Relaxed structures: IrCu4Ag

A uniaxial stress strained IrCu4Ag along [11-20]. Positive strain is tensile. The atoms and the rest of the lattice relaxed, so that the only stress is the imposed one.

IrCu4Ag (P3m1), relaxed in BEEF-vdW (VASP):
{"group": "P3m1", "cell": {"a": 2.701, "c": 13.214}, "sites": [["Ag", "1a", 0, 0, 0.2579], ["Cu", "1a", 0, 0, 0.5901], ["Cu", "1a", 0, 0, 0.9033], ["Cu", "1c", "2/3", "1/3", 0.4338], ["Cu", "1c", "2/3", "1/3", 0.7472], ["Ir", "1c", "2/3", "1/3", 0.0677]]}

IrCu4Ag (P3m1), relaxed in LDA (SIESTA):
{"group": "P3m1", "cell": {"a": 2.616, "c": 12.653}, "sites": [["Ag", "1a", 0, 0, 0.2608], ["Cu", "1a", 0, 0, 0.59], ["Cu", "1a", 0, 0, 0.9002], ["Cu", "1c", "2/3", "1/3", 0.4356], ["Cu", "1c", "2/3", "1/3", 0.7454], ["Ir", "1c", "2/3", "1/3", 0.068]]}

IrCu4Ag (P3m1), +1% uniaxial strain along [11-20], relaxed in r2SCAN (our DFT code):
{"group": "Cm", "cell": {"a": 4.568, "b": 2.678, "c": 12.889, "beta": 90.01}, "sites": [["Ag", "2a", 0.1686, 0.5, 0.2602], ["Cu", "2a", 0.1678, 0.5, 0.5903], ["Cu", "2a", 0.1691, 0.5, 0.9011], ["Cu", "2a", 0.3302, 0, 0.4355], ["Cu", "2a", 0.3305, 0, 0.7461], ["Ir", "2a", 0.3337, 0, 0.0668]]}

IrCu4Ag (P3m1), +1% uniaxial strain along [11-20], relaxed in PBEsol (our DFT code):
{"group": "Cm", "cell": {"a": 4.548, "b": 2.666, "c": 12.801, "beta": 90.01}, "sites": [["Ag", "2a", 0.1687, 0.5, 0.2598], ["Cu", "2a", 0.1679, 0.5, 0.5899], ["Cu", "2a", 0.1689, 0.5, 0.9017], ["Cu", "2a", 0.3306, 0, 0.4345], ["Cu", "2a", 0.3308, 0, 0.7461], ["Ir", "2a", 0.3332, 0, 0.068]]}

IrCu4Ag (P3m1), +1% uniaxial strain along [11-20], relaxed in BEEF-vdW (VASP):
{"group": "Cm", "cell": {"a": 4.653, "b": 2.728, "c": 13.188, "beta": 90.02}, "sites": [["Ag", "2a", 0.1688, 0.5, 0.742], ["Cu", "2a", 0.1682, 0.5, 0.0968], ["Cu", "2a", 0.1684, 0.5, 0.4099], ["Cu", "2a", 0.3308, 0, 0.2528], ["Cu", "2a", 0.3311, 0, 0.5661], ["Ir", "2a", 0.3327, 0, 0.9323]]}

IrCu4Ag (P3m1), +1% uniaxial strain along [11-20], relaxed in HSE06 (our DFT code):
{"group": "Cm", "cell": {"a": 4.598, "b": 2.692, "c": 13.049, "beta": 90.0}, "sites": [["Ag", "2a", 0.1691, 0.5, 0.7419], ["Cu", "2a", 0.1672, 0.5, 0.4103], ["Cu", "2a", 0.1688, 0.5, 0.0964], ["Cu", "2a", 0.3311, 0, 0.2536], ["Cu", "2a", 0.3311, 0, 0.5663], ["Ir", "2a", 0.3327, 0, 0.9315]]}

IrCu4Ag (P3m1), +1% uniaxial strain along [11-20], relaxed in HISS (our DFT code):
{"group": "Cm", "cell": {"a": 4.583, "b": 2.689, "c": 13.042, "beta": 90.02}, "sites": [["Ag", "2a", 0.1689, 0.5, 0.2577], ["Cu", "2a", 0.1667, 0.5, 0.5897], ["Cu", "2a", 0.1691, 0.5, 0.9041], ["Cu", "2a", 0.3299, 0, 0.4334], ["Cu", "2a", 0.3301, 0, 0.7466], ["Ir", "2a", 0.3353, 0, 0.0685]]}

IrCu4Ag (P3m1), +1% uniaxial strain along [11-20], relaxed in LDA (SIESTA):
{"group": "Cm", "cell": {"a": 4.507, "b": 2.642, "c": 12.628, "beta": 90.01}, "sites": [["Ag", "2a", 0.169, 0.5, 0.2608], ["Cu", "2a", 0.1681, 0.5, 0.5901], ["Cu", "2a", 0.1697, 0.5, 0.9002], ["Cu", "2a", 0.3296, 0, 0.4356], ["Cu", "2a", 0.3302, 0, 0.7453], ["Ir", "2a", 0.3335, 0, 0.068]]}

IrCu4Ag (P3m1), +2% uniaxial strain along [11-20], relaxed in r2SCAN (our DFT code):
{"group": "Cm", "cell": {"a": 4.544, "b": 2.705, "c": 12.858, "beta": 90.01}, "sites": [["Ag", "2a", 0.1706, 0.5, 0.7397], ["Cu", "2a", 0.1694, 0.5, 0.4097], ["Cu", "2a", 0.1714, 0.5, 0.099], ["Cu", "2a", 0.3273, 0, 0.5644], ["Cu", "2a", 0.3277, 0, 0.2541], ["Ir", "2a", 0.3336, 0, 0.9332]]}

IrCu4Ag (P3m1), +2% uniaxial strain along [11-20], relaxed in PBEsol (our DFT code):
{"group": "Cm", "cell": {"a": 4.525, "b": 2.692, "c": 12.769, "beta": 90.0}, "sites": [["Ag", "2a", 0.1707, 0.5, 0.7401], ["Cu", "2a", 0.1693, 0.5, 0.4101], ["Cu", "2a", 0.1712, 0.5, 0.0983], ["Cu", "2a", 0.3277, 0, 0.5654], ["Cu", "2a", 0.3281, 0, 0.254], ["Ir", "2a", 0.333, 0, 0.932]]}

IrCu4Ag (P3m1), +2% uniaxial strain along [11-20], relaxed in BEEF-vdW (VASP):
{"group": "Cm", "cell": {"a": 4.629, "b": 2.755, "c": 13.158, "beta": 90.03}, "sites": [["Ag", "2a", 0.1712, 0.5, 0.742], ["Cu", "2a", 0.1698, 0.5, 0.4099], ["Cu", "2a", 0.1705, 0.5, 0.0968], ["Cu", "2a", 0.3279, 0, 0.2529], ["Cu", "2a", 0.328, 0, 0.566], ["Ir", "2a", 0.3326, 0, 0.9324]]}

IrCu4Ag (P3m1), +2% uniaxial strain along [11-20], relaxed in HISS (our DFT code):
{"group": "Cm", "cell": {"a": 4.565, "b": 2.715, "c": 13.012, "beta": 90.03}, "sites": [["Ag", "2a", 0.1711, 0.5, 0.2576], ["Cu", "2a", 0.1673, 0.5, 0.5897], ["Cu", "2a", 0.1712, 0.5, 0.9041], ["Cu", "2a", 0.3272, 0, 0.4334], ["Cu", "2a", 0.3276, 0, 0.7467], ["Ir", "2a", 0.3356, 0, 0.0684]]}

IrCu4Ag (P3m1), +2% uniaxial strain along [11-20], relaxed in LDA (SIESTA):
{"group": "Cm", "cell": {"a": 4.484, "b": 2.669, "c": 12.601, "beta": 90.01}, "sites": [["Ag", "2a", 0.1718, 0.5, 0.7391], ["Cu", "2a", 0.1699, 0.5, 0.4099], ["Cu", "2a", 0.172, 0.5, 0.0999], ["Cu", "2a", 0.3266, 0, 0.5643], ["Cu", "2a", 0.3271, 0, 0.2547], ["Ir", "2a", 0.3327, 0, 0.932]]}

IrCu4Ag (P3m1), +3% uniaxial strain along [11-20], relaxed in r2SCAN (our DFT code):
{"group": "Cm", "cell": {"a": 4.522, "b": 2.731, "c": 12.826, "beta": 90.04}, "sites": [["Ag", "2a", 0.1727, 0.5, 0.7396], ["Cu", "2a", 0.1712, 0.5, 0.4097], ["Cu", "2a", 0.1735, 0.5, 0.0991], ["Cu", "2a", 0.3246, 0, 0.5642], ["Cu", "2a", 0.325, 0, 0.2541], ["Ir", "2a", 0.3331, 0, 0.9332]]}

IrCu4Ag (P3m1), +3% uniaxial strain along [11-20], relaxed in PBEsol (our DFT code):
{"group": "Cm", "cell": {"a": 4.504, "b": 2.719, "c": 12.738, "beta": 90.03}, "sites": [["Ag", "2a", 0.1728, 0.5, 0.74], ["Cu", "2a", 0.1711, 0.5, 0.4101], ["Cu", "2a", 0.1732, 0.5, 0.0984], ["Cu", "2a", 0.325, 0, 0.5653], ["Cu", "2a", 0.3255, 0, 0.2541], ["Ir", "2a", 0.3324, 0, 0.932]]}

IrCu4Ag (P3m1), +3% uniaxial strain along [11-20], relaxed in BEEF-vdW (VASP):
{"group": "Cm", "cell": {"a": 4.608, "b": 2.782, "c": 13.126, "beta": 90.04}, "sites": [["Ag", "2a", 0.1731, 0.5, 0.7419], ["Cu", "2a", 0.1716, 0.5, 0.4099], ["Cu", "2a", 0.173, 0.5, 0.0969], ["Cu", "2a", 0.325, 0, 0.5659], ["Cu", "2a", 0.3254, 0, 0.253], ["Ir", "2a", 0.3319, 0, 0.9324]]}

IrCu4Ag (P3m1), +3% uniaxial strain along [11-20], relaxed in HSE06 (our DFT code):
{"group": "Cm", "cell": {"a": 4.563, "b": 2.745, "c": 12.991, "beta": 90.02}, "sites": [["Ag", "2a", 0.1737, 0.5, 0.258], ["Cu", "2a", 0.1688, 0.5, 0.5897], ["Cu", "2a", 0.1731, 0.5, 0.9038], ["Cu", "2a", 0.3261, 0, 0.4336], ["Cu", "2a", 0.3262, 0, 0.7465], ["Ir", "2a", 0.332, 0, 0.0684]]}

IrCu4Ag (P3m1), +3% uniaxial strain along [11-20], relaxed in HISS (our DFT code):
{"group": "Cm", "cell": {"a": 4.55, "b": 2.742, "c": 12.978, "beta": 90.03}, "sites": [["Ag", "2a", 0.1732, 0.5, 0.2575], ["Cu", "2a", 0.1682, 0.5, 0.5897], ["Cu", "2a", 0.1733, 0.5, 0.9042], ["Cu", "2a", 0.3247, 0, 0.4334], ["Cu", "2a", 0.3251, 0, 0.7467], ["Ir", "2a", 0.3355, 0, 0.0684]]}

IrCu4Ag (P3m1), +3% uniaxial strain along [11-20], relaxed in LDA (SIESTA):
{"group": "Cm", "cell": {"a": 4.46, "b": 2.695, "c": 12.574, "beta": 90.02}, "sites": [["Ag", "2a", 0.1745, 0.5, 0.7391], ["Cu", "2a", 0.1722, 0.5, 0.4099], ["Cu", "2a", 0.1745, 0.5, 0.0999], ["Cu", "2a", 0.3235, 0, 0.5642], ["Cu", "2a", 0.3241, 0, 0.2548], ["Ir", "2a", 0.3312, 0, 0.9321]]}

IrCu4Ag (P3m1), +3% uniaxial strain along [11-20], other dimensions held, relaxed in r2SCAN (our DFT code):
{"group": "Cm", "cell": {"a": 4.593, "b": 2.731, "c": 12.918, "beta": 90.0}, "sites": [["Ag", "2a", 0.1702, 0.5, 0.2598], ["Cu", "2a", 0.1693, 0.5, 0.5904], ["Cu", "2a", 0.1711, 0.5, 0.9014], ["Cu", "2a", 0.3276, 0, 0.4357], ["Cu", "2a", 0.328, 0, 0.7462], ["Ir", "2a", 0.3338, 0, 0.0664]]}

IrCu4Ag (P3m1), +3% uniaxial strain along [11-20], other dimensions held, relaxed in PBEsol (our DFT code):
{"group": "Cm", "cell": {"a": 4.572, "b": 2.719, "c": 12.83, "beta": 90.0}, "sites": [["Ag", "2a", 0.1703, 0.5, 0.2594], ["Cu", "2a", 0.1691, 0.5, 0.5899], ["Cu", "2a", 0.171, 0.5, 0.9022], ["Cu", "2a", 0.3279, 0, 0.4345], ["Cu", "2a", 0.3284, 0, 0.7463], ["Ir", "2a", 0.3332, 0, 0.0677]]}

IrCu4Ag (P3m1), +3% uniaxial strain along [11-20], other dimensions held, relaxed in BEEF-vdW (VASP):
{"group": "Cm", "cell": {"a": 4.678, "b": 2.782, "c": 13.215, "beta": 90.0}, "sites": [["Ag", "2a", 0.171, 0.5, 0.2575], ["Cu", "2a", 0.1692, 0.5, 0.5902], ["Cu", "2a", 0.1706, 0.5, 0.9036], ["Cu", "2a", 0.328, 0, 0.434], ["Cu", "2a", 0.3282, 0, 0.7473], ["Ir", "2a", 0.333, 0, 0.0673]]}

IrCu4Ag (P3m1), +3% uniaxial strain along [11-20], other dimensions held, relaxed in HSE06 (our DFT code):
{"group": "Cm", "cell": {"a": 4.617, "b": 2.745, "c": 13.078, "beta": 90.0}, "sites": [["Ag", "2a", 0.1716, 0.5, 0.2574], ["Cu", "2a", 0.1681, 0.5, 0.5897], ["Cu", "2a", 0.1711, 0.5, 0.9044], ["Cu", "2a", 0.3284, 0, 0.4335], ["Cu", "2a", 0.3284, 0, 0.7468], ["Ir", "2a", 0.3324, 0, 0.0683]]}

IrCu4Ag (P3m1), +3% uniaxial strain along [11-20], other dimensions held, relaxed in HISS (our DFT code):
{"group": "Cm", "cell": {"a": 4.611, "b": 2.742, "c": 13.06, "beta": 90.0}, "sites": [["Ag", "2a", 0.1705, 0.5, 0.2569], ["Cu", "2a", 0.1673, 0.5, 0.5898], ["Cu", "2a", 0.171, 0.5, 0.9048], ["Cu", "2a", 0.3271, 0, 0.4332], ["Cu", "2a", 0.3275, 0, 0.747], ["Ir", "2a", 0.3365, 0, 0.0683]]}

IrCu4Ag (P3m1), +3% uniaxial strain along [11-20], other dimensions held, relaxed in LDA (SIESTA):
{"group": "Cm", "cell": {"a": 4.531, "b": 2.695, "c": 12.653, "beta": 90.0}, "sites": [["Ag", "2a", 0.1719, 0.5, 0.2604], ["Cu", "2a", 0.1697, 0.5, 0.5901], ["Cu", "2a", 0.1715, 0.5, 0.9006], ["Cu", "2a", 0.3271, 0, 0.4356], ["Cu", "2a", 0.3276, 0, 0.7455], ["Ir", "2a", 0.3322, 0, 0.0678]]}
